Computed properties of Ba2NiSbO6 (Fm-3m)

The starting structure is a calculated one from the Open Quantum Materials Database.

How was it computed?
Structure relaxed by r2SCAN in the program VASP. Relaxed separately: PBEsol (VASP) and the machine-learned potential PET-OMAD-S.

Computing times, on virtual CPUs of a shared Intel Xeon server
Method | k-points | One run
r2SCAN (VASP) | 7×7×7 | not given
PBEsol (VASP) | 7×7×7 | not given
TM (VASP) | 7×7×7 | not given
SCAN (VASP) | 7×7×7 | not given
PET-OMAD-S | n/a | under 1 s on 1 CPU
PBEsol+DMFT (w2dynamics) | 12×12×12 | 8.6 min on 8 CPUs
One run is the wall time to compute the 10-atom cell from scratch, at fixed geometry with those k-points, plus any analysis of its bands, orbitals and charges, which differs between methods. DMFT's k-points and times are for primitive cells, which can have fewer atoms, and one run covers its bands and all the iterations of its loop.

The properties listed below are for a state with no moment on Ni. The density of states is a broadened average over interpolated bands, and can be 20% or more from the value at the Fermi level itself.

What does the calculation predict?
Property | Method and value
Formation energy (eV/atom) | r2SCAN gives −2.128, PBEsol gives −1.979
Volume per atom (Å³) | r2SCAN gives 12.91, PBEsol gives 12.73, PET-OMAD-S gives 12.84
Bulk modulus (GPa) | r2SCAN gives 153, PBEsol gives 152, PET-OMAD-S gives 143
Density of states within 0.4 eV of E_F (states/eV per atom) | r2SCAN gives 0.18, PBEsol gives 0.41

It has no band gap in r2SCAN, and the states at the Fermi level are mainly Ni d and O p. Local-orbital optB88-vdW in the program SIESTA disagrees on the density of states within 0.4 eV of E_F, giving 0.60 states/eV per atom. The hybrid HSE06 in the program VASP has no result, as it failed a test of convergence. Dynamical mean-field theory (PBEsol+DMFT in w2dynamics; U = 8.9 eV and J = 0.93 eV on Ni d; a static U of 8 eV on O p and 2 eV on Sb p) describes the paramagnet at 600 K. Such results depend on U and J, and some true Mott insulators stay metals. The paramagnet is a metal whose quasiparticles are damped, so its mass enhancement is rough. It has a mass enhancement of 2.5 and unscreened d moments of up to 0.7 μB.

What is known of its stability?
At 0 K, PBEsol finds no imaginary vibration at the zone centre.

Where are the atoms?
data_Ba2NiSbO6
_symmetry_space_group_name_H-M 'Fm-3m'
_symmetry_Int_Tables_number 225
_cell_length_a 8.024
_cell_length_b 8.024
_cell_length_c 8.024
_cell_angle_alpha 90
_cell_angle_beta 90
_cell_angle_gamma 90
loop_
_atom_site_label
_atom_site_fract_x
_atom_site_fract_y
_atom_site_fract_z
O1 0 0 0.2488
Ni1 0 0 0
Sb1 0 0 0.5
Ba1 0.25 0.25 0.25